Orthorhombic Cu2PbP2Cl2 from first principles

Cu2PbP2Cl2 was built from Cu2GeP2Cl2 (Fmm2; itself made from Zn2GeSe4 by substitution) by replacing Ge by Pb.

We optimised the atoms and lattice with plane-wave PBE in Quantum ESPRESSO, keeping the symmetry.

Computing times, on virtual CPUs of a shared server
Method | k-points | One run
PBE (Quantum ESPRESSO) | 8×8×8 | 2.7 min on 16 CPUs
TPSS (VASP) | 8×8×8 | not given
HSE06 (VASP) | 4×4×4 | not given
One run is the wall time to compute the 7-atom cell from scratch, at fixed geometry with those k-points, plus any analysis of its bands, orbitals and charges, which differs between methods.

A machine-learned potential finds that this structure, once disturbed, distorts and gains at least 30 meV per atom. The density of states is a broadened average over interpolated bands, and can be 20% or more from the value at the Fermi level itself. The formation energy's elemental references include orthorhombic P.

The crystal is orthorhombic (Fmm2). Its primitive cell in fractional coordinates:
a, b, c = 7.5, 7.22, 5.094 Å; α, β, γ = 72.74°, 66.83°, 40.43°
P 0.3101 0.9902 0.6899
P 0.9902 0.3101 0.0098
Cl 0.6513 0.085 0.915
Cl 0.085 0.6513 0.3487
Cu 0.729 0.729 0.771
Cu 0.229 0.229 0.271
Pb 0.5055 0.5055 0.4945

Property | PBE
Formation energy (eV/atom) | −0.250
Volume per atom (Å³) | 23.49
Density of states at E_F (states/eV per atom) | 0.33

It has no band gap in PBE, and the states at the Fermi level are mainly P p and Cu d. The machine-learned potential PET-OMat-S has no result, as it relaxes the crystal to another structure.